Relaxed structures: Cd3SeTe2

In Cd3SeTe2, one Te atom in 12 (site 3 of 4) was replaced by As, Sb or Bi. All runs used one cell of 36 atoms, in which the atoms and the lattice relaxed.

Cd3SeTe2 (Cm), relaxed in r2SCAN:
{"group": "Cm", "cell": {"a": 15.039, "b": 4.546, "c": 12.782, "beta": 115.07}, "sites": [["Cd", "2a", 0.0049, 0, 0.4863], ["Cd", "2a", 0.1635, 0.5, 0.8321], ["Cd", "2a", 0.1773, 0.5, 0.343], ["Cd", "2a", 0.3268, 0, 0.653], ["Cd", "2a", 0.3316, 0, 0.1819], ["Cd", "2a", 0.4954, 0.5, 0.0033], ["Se", "2a", 0.1686, 0, 0.4518], ["Se", "2a", 0.3343, 0.5, 0.2962], ["Te", "2a", 0.0005, 0.5, 0.1368], ["Te", "2a", 0.1667, 0, 0.9646], ["Te", "2a", 0.3312, 0.5, 0.7862], ["Te", "2a", 0.4994, 0, 0.6147]]}

Cd3SeTe2 (Cm), relaxed in r2SCAN+D3(BJ)-ATM:
{"group": "Cm", "cell": {"a": 14.971, "b": 4.526, "c": 12.718, "beta": 115.06}, "sites": [["Cd", "2a", 0.0051, 0, 0.4862], ["Cd", "2a", 0.1634, 0.5, 0.8321], ["Cd", "2a", 0.1774, 0.5, 0.3431], ["Cd", "2a", 0.3269, 0, 0.653], ["Cd", "2a", 0.3314, 0, 0.182], ["Cd", "2a", 0.4952, 0.5, 0.0034], ["Se", "2a", 0.1687, 0, 0.4517], ["Se", "2a", 0.3343, 0.5, 0.2962], ["Te", "2a", 0.0004, 0.5, 0.137], ["Te", "2a", 0.1666, 0, 0.9647], ["Te", "2a", 0.3312, 0.5, 0.7861], ["Te", "2a", 0.4994, 0, 0.6145]]}

Cd3SeTe2 (Cm), relaxed in HSE06:
{"group": "Cm", "cell": {"a": 15.058, "b": 4.547, "c": 12.816, "beta": 115.13}, "sites": [["Cd", "2a", 0.0045, 0, 0.4869], ["Cd", "2a", 0.1637, 0.5, 0.8322], ["Cd", "2a", 0.177, 0.5, 0.3427], ["Cd", "2a", 0.3266, 0, 0.6532], ["Cd", "2a", 0.3318, 0, 0.1815], ["Cd", "2a", 0.4957, 0.5, 0.003], ["Se", "2a", 0.1683, 0, 0.4521], ["Se", "2a", 0.3343, 0.5, 0.2962], ["Te", "2a", 0.0005, 0.5, 0.1361], ["Te", "2a", 0.1668, 0, 0.9645], ["Te", "2a", 0.3312, 0.5, 0.7864], ["Te", "2a", 0.4993, 0, 0.6153]]}

As substituting for Te (site 3 of 4) in Cd3SeTe2 (Cm), 1 in 12, relaxed in r2SCAN:
36
Lattice="-7.4846 -6.7776 -0.01 -7.4846 6.7776 -0.01 5.428 0 -11.5397" pbc="T T T"
As -4.748 2.259 -11.153
Te -4.756 -2.232 -11.125
Te 2.729 -0.027 -11.115
Cd -5.368 0.19 -9.731
Cd -5.368 4.329 -9.731
Cd -5.437 -4.518 -9.623
Te -0.656 -2.255 -9.092
Te -8.14 -0.004 -9.102
Te -0.721 2.259 -9.11
Cd -8.836 -2.263 -7.555
Cd -8.823 2.259 -7.572
Cd -1.352 0.004 -7.545
Te -4.141 -4.518 -7.115
Te -4.154 -0.007 -7.147
Te -4.154 4.526 -7.147
Cd -4.907 -2.255 -5.609
Cd 2.578 -0.004 -5.599
Cd -4.899 2.259 -5.641
Se -7.553 -2.256 -5.228
Se -0.068 -0.003 -5.218
Se -7.55 2.259 -5.234
Cd -8.277 0.002 -3.952
Cd -0.793 -2.261 -3.942
Cd -0.775 2.259 -3.949
Se -3.403 -2.275 -3.402
Se -10.887 0.016 -3.412
Se -3.391 2.259 -3.426
Cd -11.457 -2.256 -2.109
Cd -3.972 -0.003 -2.099
Cd -11.352 2.259 -1.928
Te -6.715 -4.518 -1.583
Te -6.758 0.027 -1.561
Te -6.758 4.492 -1.561
Cd -14.891 0.004 -0.058
Cd -7.406 -2.264 -0.048
Cd -7.622 2.259 -0.018

As substituting for Te (site 3 of 4) in Cd3SeTe2 (Cm), 1 in 12, relaxed in PBEsol:
36
Lattice="-7.4079 -6.7149 -0.0092 -7.4079 6.7149 -0.0092 5.3734 0 -11.4253" pbc="T T T"
Te -4.709 -2.212 -11.012
Te 2.699 -0.026 -11.002
As -4.7 2.238 -11.041
Cd -5.313 0.181 -9.636
Cd -5.313 4.296 -9.636
Cd -5.38 -4.477 -9.528
Te -0.647 -2.232 -9.001
Te -8.054 -0.006 -9.01
Te -0.712 2.238 -9.019
Cd -8.744 -2.242 -7.479
Cd -1.336 0.004 -7.47
Cd -8.728 2.238 -7.499
Te -4.111 -0.008 -7.082
Te -4.111 4.484 -7.082
Te -4.093 -4.477 -7.047
Cd -4.852 -2.233 -5.56
Cd 2.556 -0.005 -5.551
Cd -4.845 2.238 -5.592
Se -7.472 -2.236 -5.174
Se -0.065 -0.003 -5.165
Se -7.47 2.238 -5.179
Cd -0.782 -2.24 -3.899
Cd -8.19 0.002 -3.908
Cd -0.767 2.238 -3.906
Se -3.371 -2.256 -3.367
Se -10.779 0.017 -3.377
Se -3.36 2.238 -3.391
Cd -11.342 -2.235 -2.086
Cd -3.934 -0.004 -2.076
Cd -11.242 2.238 -1.912
Te -6.648 -4.477 -1.562
Te -6.69 0.027 -1.538
Te -6.69 4.449 -1.538
Cd -14.741 0.005 -0.053
Cd -7.333 -2.243 -0.044
Cd -7.538 2.238 -0.013

As substituting for Te (site 3 of 4) in Cd3SeTe2 (Cm), 1 in 12, relaxed in r2SCAN+D3(BJ)-ATM:
36
Lattice="-7.4492 -6.7504 -0.0123 -7.4492 6.7504 -0.0123 5.3986 0 -11.478" pbc="T T T"
Te -4.736 -2.224 -11.068
Te 2.713 -0.027 -11.055
As -4.728 2.25 -11.097
Cd -5.342 0.188 -9.684
Cd -5.342 4.313 -9.684
Cd -5.414 -4.5 -9.576
Te -8.103 -0.005 -9.056
Te -0.721 2.25 -9.062
Te -0.653 -2.245 -9.044
Cd -8.799 -2.253 -7.518
Cd -1.35 0.003 -7.506
Cd -8.785 2.25 -7.537
Te -4.125 -4.5 -7.078
Te -4.14 -0.009 -7.111
Te -4.14 4.509 -7.111
Cd -4.89 -2.246 -5.58
Cd 2.56 -0.004 -5.568
Cd -4.881 2.25 -5.614
Se -7.522 -2.247 -5.201
Se -0.073 -0.003 -5.189
Se -7.518 2.25 -5.208
Cd -0.791 -2.253 -3.921
Cd -8.24 0.003 -3.934
Cd -0.774 2.25 -3.928
Se -3.389 -2.267 -3.386
Se -10.839 0.017 -3.398
Se -3.377 2.25 -3.409
Cd -11.4 -2.247 -2.103
Cd -3.951 -0.003 -2.09
Cd -11.296 2.25 -1.924
Te -6.681 -4.5 -1.579
Te -6.724 0.027 -1.555
Te -6.724 4.473 -1.555
Cd -7.367 -2.255 -0.051
Cd -14.817 0.005 -0.063
Cd -7.582 2.25 -0.02

As substituting for Te (site 3 of 4) in Cd3SeTe2 (Cm), 1 in 12, relaxed in HSE06:
36
Lattice="-7.5046 -6.7329 0.0104 -7.5046 6.7329 0.0104 5.4741 0 -11.652" pbc="T T T"
As -4.726 2.244 -11.256
Te -4.739 -2.202 -11.213
Te 2.766 -0.042 -11.224
Cd -5.365 0.198 -9.758
Cd -5.365 4.291 -9.758
Cd -5.425 -4.489 -9.688
Te -0.633 -2.243 -9.173
Te -8.138 -0.002 -9.163
Te -0.688 2.244 -9.197
Cd -8.826 -2.252 -7.592
Cd -1.322 0.008 -7.602
Cd -8.825 2.244 -7.604
Te -4.126 -4.489 -7.182
Te -4.129 -0.002 -7.198
Te -4.129 4.491 -7.198
Cd 2.603 -0.002 -5.658
Cd -4.892 2.244 -5.663
Cd -4.901 -2.242 -5.648
Se -7.552 -2.242 -5.259
Se -0.047 -0.002 -5.269
Se -7.55 2.244 -5.264
Cd -0.788 -2.245 -3.972
Cd -8.293 0.001 -3.961
Cd -0.769 2.244 -3.974
Se -3.405 -2.261 -3.432
Se -10.91 0.017 -3.422
Se -3.391 2.244 -3.44
Cd -11.495 -2.237 -2.092
Cd -3.991 -0.008 -2.103
Cd -11.395 2.244 -1.92
Te -6.743 -4.489 -1.573
Te -6.778 0.024 -1.559
Te -6.778 4.465 -1.559
Cd -7.431 -2.246 -0.019
Cd -14.935 0.002 -0.009
Cd -7.636 2.244 0.003

Sb substituting for Te (site 3 of 4) in Cd3SeTe2 (Cm), 1 in 12, relaxed in r2SCAN:
36
Lattice="-7.5505 -6.703 0.0128 -7.5505 6.703 0.0128 5.511 0 -11.7195" pbc="T T T"
Te -4.753 -2.175 -11.285
Te 2.798 -0.06 -11.298
Sb -4.726 2.234 -11.335
Cd -5.414 -4.469 -9.735
Cd -5.464 0.109 -9.684
Cd -5.464 4.36 -9.684
Te -0.687 -2.223 -9.217
Te -8.237 -0.012 -9.205
Te -0.627 2.234 -9.24
Cd -8.889 -2.262 -7.623
Cd -1.339 0.028 -7.636
Cd -8.885 2.234 -7.623
Te -4.141 -4.469 -7.216
Te -4.145 0.004 -7.19
Te -4.145 4.465 -7.19
Cd -4.954 -2.241 -5.678
Cd 2.597 0.006 -5.69
Cd -4.94 2.234 -5.651
Se -7.602 -2.235 -5.294
Se -0.052 0.001 -5.307
Se -7.595 2.234 -5.294
Cd -0.789 -2.237 -4
Cd -8.339 0.002 -3.987
Cd -0.799 2.234 -4.008
Se -3.411 -2.246 -3.496
Se -10.962 0.012 -3.483
Se -3.41 2.234 -3.451
Cd -11.545 -2.207 -2.114
Cd -3.995 -0.027 -2.127
Cd -11.538 2.234 -2.042
Te -6.822 -4.469 -1.608
Te -6.776 0.005 -1.607
Te -6.776 4.464 -1.607
Cd -7.473 -2.226 -0.032
Cd -15.023 -0.008 -0.019
Cd -7.53 2.234 -0.014

Sb substituting for Te (site 3 of 4) in Cd3SeTe2 (Cm), 1 in 12, relaxed in PBEsol:
36
Lattice="-7.4551 -6.6656 0.0217 -7.4551 6.6656 0.0217 5.4554 0 -11.594" pbc="T T T"
Te 2.772 -0.044 -11.169
Sb -4.663 2.222 -11.185
Te -4.683 -2.178 -11.147
Cd -5.343 -4.444 -9.627
Cd -5.378 0.095 -9.593
Cd -5.378 4.349 -9.593
Te -0.667 -2.205 -9.105
Te -8.122 -0.017 -9.084
Te -0.626 2.222 -9.134
Cd -1.319 0.027 -7.551
Cd -8.774 -2.249 -7.529
Cd -8.758 2.222 -7.537
Te -4.083 -4.444 -7.132
Te -4.094 0.001 -7.107
Te -4.094 4.443 -7.107
Cd -4.878 -2.229 -5.617
Cd 2.577 0.008 -5.639
Cd -4.866 2.222 -5.596
Se -7.499 -2.227 -5.22
Se -0.044 0.006 -5.242
Se -7.494 2.222 -5.22
Cd -0.767 -2.221 -3.956
Cd -0.775 2.222 -3.952
Cd -8.222 0 -3.934
Se -3.363 -2.231 -3.446
Se -10.818 0.01 -3.424
Se -3.364 2.222 -3.405
Cd -11.395 -2.198 -2.073
Cd -3.94 -0.024 -2.094
Cd -11.377 2.222 -2.016
Te -6.718 -4.444 -1.566
Te -6.692 0.002 -1.57
Te -6.692 4.442 -1.57
Cd -7.38 -2.217 -0.018
Cd -14.835 -0.005 0.004
Cd -7.434 2.222 -0.018

Sb substituting for Te (site 3 of 4) in Cd3SeTe2 (Cm), 1 in 12, relaxed in r2SCAN+D3(BJ)-ATM:
36
Lattice="-7.5167 -6.6671 0.0137 -7.5167 6.6671 0.0137 5.4879 0 -11.6698" pbc="T T T"
Sb -4.705 2.222 -11.288
Te -4.727 -2.158 -11.235
Te 2.789 -0.064 -11.249
Cd -5.382 -4.445 -9.697
Cd -5.438 0.111 -9.638
Cd -5.438 4.334 -9.638
Te -0.683 -2.21 -9.178
Te -8.2 -0.013 -9.165
Te -0.618 2.222 -9.203
Cd -8.851 -2.252 -7.59
Cd -1.334 0.03 -7.604
Cd -8.845 2.222 -7.589
Te -4.122 -4.445 -7.185
Te -4.126 0.004 -7.156
Te -4.126 4.441 -7.156
Cd -4.936 -2.23 -5.652
Cd 2.58 0.008 -5.666
Cd -4.92 2.222 -5.621
Se -7.57 -2.223 -5.271
Se -0.054 0 -5.285
Se -7.561 2.222 -5.27
Cd -0.786 -2.225 -3.982
Cd -8.303 0.003 -3.968
Cd -0.797 2.222 -3.992
Se -3.396 -2.236 -3.483
Se -10.913 0.013 -3.469
Se -3.394 2.222 -3.433
Cd -11.49 -2.193 -2.1
Cd -3.973 -0.029 -2.114
Cd -11.487 2.222 -2.034
Te -6.789 -4.445 -1.604
Te -6.743 0.006 -1.602
Te -6.743 4.439 -1.602
Cd -7.436 -2.214 -0.032
Cd -14.953 -0.009 -0.018
Cd -7.495 2.222 -0.011

Sb substituting for Te (site 3 of 4) in Cd3SeTe2 (Cm), 1 in 12, relaxed in HSE06:
36
Lattice="-7.5526 -6.7392 0.0082 -7.5526 6.7392 0.0082 5.5055 0 -11.7044" pbc="T T T"
Te -4.763 -2.193 -11.276
Te 2.789 -0.053 -11.284
Sb -4.738 2.246 -11.325
Cd -5.427 -4.493 -9.736
Cd -5.469 0.095 -9.685
Cd -5.469 4.398 -9.685
Te -0.691 -2.238 -9.206
Te -8.244 -0.008 -9.197
Te -0.64 2.246 -9.223
Cd -8.891 -2.268 -7.625
Cd -1.339 0.022 -7.634
Cd -8.894 2.246 -7.625
Te -4.151 -4.493 -7.213
Te -4.147 0.006 -7.189
Te -4.147 4.486 -7.189
Cd -4.949 -2.25 -5.685
Cd 2.604 0.003 -5.694
Cd -4.94 2.246 -5.658
Se -7.604 -2.247 -5.292
Se -0.051 0.001 -5.3
Se -7.601 2.246 -5.292
Cd -0.789 -2.248 -3.997
Cd -8.341 0.001 -3.988
Cd -0.793 2.246 -4.003
Se -3.418 -2.252 -3.489
Se -10.971 0.005 -3.481
Se -3.414 2.246 -3.449
Cd -11.559 -2.225 -2.114
Cd -4.006 -0.021 -2.123
Cd -11.546 2.246 -2.059
Te -6.825 -4.493 -1.599
Te -6.79 0.003 -1.598
Te -6.79 4.49 -1.598
Cd -7.475 -2.241 -0.034
Cd -15.027 -0.005 -0.026
Cd -7.52 2.246 -0.019

Bi substituting for Te (site 3 of 4) in Cd3SeTe2 (Cm), 1 in 12, relaxed in r2SCAN:
36
Lattice="-7.5634 -6.7102 0.0129 -7.5634 6.7102 0.0129 5.5206 0 -11.7424" pbc="T T T"
Bi -4.722 2.237 -11.383
Te -4.761 -2.156 -11.305
Te 2.802 -0.08 -11.318
Cd -5.4 -4.473 -9.774
Cd -5.503 0.082 -9.65
Cd -5.503 4.391 -9.65
Te -0.713 -2.226 -9.228
Te -8.276 -0.011 -9.215
Te -0.601 2.237 -9.246
Cd -1.34 0.032 -7.65
Cd -8.903 -2.269 -7.638
Cd -8.91 2.237 -7.627
Te -4.154 -4.473 -7.233
Te -4.147 0.012 -7.184
Te -4.147 4.461 -7.184
Cd -4.967 -2.244 -5.699
Cd 2.597 0.007 -5.712
Cd -4.953 2.237 -5.642
Se -7.616 -2.239 -5.306
Se -0.052 0.003 -5.319
Se -7.609 2.237 -5.303
Cd -0.785 -2.239 -4.011
Cd -8.348 0.002 -3.998
Cd -0.807 2.237 -4.02
Se -3.412 -2.241 -3.523
Se -10.976 0.005 -3.51
Se -3.415 2.237 -3.447
Cd -4.038 -4.473 -2.128
Cd -11.558 -2.201 -2.118
Cd -3.994 -0.035 -2.131
Te -6.854 -4.473 -1.611
Te -6.776 -0.005 -1.621
Te -6.776 4.478 -1.621
Cd -7.486 -2.223 -0.035
Cd -15.049 -0.014 -0.023
Cd -7.461 2.237 -0.019

Bi substituting for Te (site 3 of 4) in Cd3SeTe2 (Cm), 1 in 12, relaxed in PBEsol:
36
Lattice="-7.4891 -6.6357 0.013 -7.4891 6.6357 0.013 5.4667 0 -11.6374" pbc="T T T"
Bi -4.676 2.212 -11.295
Te -4.717 -2.126 -11.203
Te 2.772 -0.086 -11.216
Cd -5.341 -4.424 -9.69
Cd -5.447 0.088 -9.565
Cd -5.447 4.336 -9.565
Te -0.589 2.212 -9.163
Te -0.704 -2.2 -9.148
Te -8.193 -0.012 -9.135
Cd -8.813 -2.243 -7.566
Cd -1.324 0.031 -7.579
Cd -8.817 2.212 -7.56
Te -4.107 -4.424 -7.176
Te -4.101 0.014 -7.126
Te -4.101 4.41 -7.126
Cd -4.915 -2.218 -5.656
Cd 2.574 0.006 -5.669
Cd -4.9 2.212 -5.594
Se -7.538 -2.214 -5.256
Se -0.048 0.003 -5.269
Se -7.531 2.212 -5.255
Cd -0.777 -2.215 -3.97
Cd -8.266 0.003 -3.957
Cd -0.802 2.212 -3.978
Se -3.383 -2.217 -3.494
Se -10.872 0.005 -3.481
Se -3.387 2.212 -3.413
Cd -4.013 -4.424 -2.121
Cd -11.449 -2.175 -2.092
Cd -3.96 -0.037 -2.105
Te -6.792 -4.424 -1.591
Te -6.714 -0.003 -1.601
Te -6.714 4.427 -1.601
Cd -7.419 -2.197 -0.028
Cd -14.908 -0.014 -0.015
Cd -7.377 2.212 -0.007

Bi substituting for Te (site 3 of 4) in Cd3SeTe2 (Cm), 1 in 12, relaxed in r2SCAN+D3(BJ)-ATM:
36
Lattice="-7.5298 -6.6729 0.0128 -7.5298 6.6729 0.0128 5.496 0 -11.6908" pbc="T T T"
Te -4.739 -2.136 -11.254
Te 2.79 -0.089 -11.267
Bi -4.695 2.224 -11.344
Cd -5.368 -4.449 -9.737
Cd -5.477 0.093 -9.606
Cd -5.477 4.356 -9.606
Te -0.71 -2.214 -9.188
Te -8.24 -0.011 -9.175
Te -0.592 2.224 -9.205
Cd -8.866 -2.257 -7.604
Cd -1.336 0.033 -7.616
Cd -8.873 2.224 -7.592
Te -4.137 -4.449 -7.204
Te -4.128 0.014 -7.151
Te -4.128 4.434 -7.151
Cd -4.951 -2.231 -5.676
Cd 2.579 0.007 -5.688
Cd -4.933 2.224 -5.609
Se -7.585 -2.226 -5.282
Se -0.055 0.001 -5.295
Se -7.576 2.224 -5.279
Cd -0.784 -2.228 -3.991
Cd -8.314 0.004 -3.978
Cd -0.806 2.224 -4.003
Se -3.399 -2.231 -3.511
Se -10.929 0.006 -3.498
Se -3.4 2.224 -3.427
Cd -4.027 -4.449 -2.124
Cd -11.502 -2.186 -2.105
Cd -3.972 -0.038 -2.118
Te -6.827 -4.449 -1.605
Te -6.743 -0.004 -1.617
Te -6.743 4.452 -1.617
Cd -7.452 -2.208 -0.033
Cd -14.982 -0.016 -0.021
Cd -7.417 2.224 -0.014

Bi substituting for Te (site 3 of 4) in Cd3SeTe2 (Cm), 1 in 12, relaxed in HSE06:
36
Lattice="-7.5686 -6.7422 0.0119 -7.5686 6.7422 0.0119 5.5229 0 -11.7293" pbc="T T T"
Bi -4.729 2.247 -11.366
Te -4.766 -2.175 -11.294
Te 2.802 -0.073 -11.306
Cd -5.415 -4.495 -9.765
Cd -5.511 0.061 -9.644
Cd -5.511 4.434 -9.644
Te -0.717 -2.24 -9.215
Te -8.285 -0.007 -9.203
Te -0.614 2.247 -9.234
Cd -8.906 -2.276 -7.636
Cd -1.337 0.028 -7.648
Cd -8.919 2.247 -7.622
Te -4.16 -4.495 -7.226
Te -4.148 0.014 -7.18
Te -4.148 4.481 -7.18
Cd -4.961 -2.252 -5.701
Cd 2.607 0.005 -5.713
Cd -4.953 2.247 -5.647
Se -7.617 -2.25 -5.301
Se -0.049 0.003 -5.313
Se -7.615 2.247 -5.296
Cd -0.782 -2.248 -4.008
Cd -8.351 0 -3.996
Cd -0.8 2.247 -4.013
Se -3.416 -2.248 -3.512
Se -10.985 0.001 -3.501
Se -3.417 2.247 -3.444
Cd -4.041 -4.495 -2.134
Cd -11.573 -2.218 -2.114
Cd -4.005 -0.029 -2.126
Te -6.855 -4.495 -1.6
Te -6.788 -0.006 -1.611
Te -6.788 4.501 -1.611
Cd -7.493 -2.236 -0.036
Cd -15.061 -0.012 -0.024
Cd -7.462 2.247 -0.026
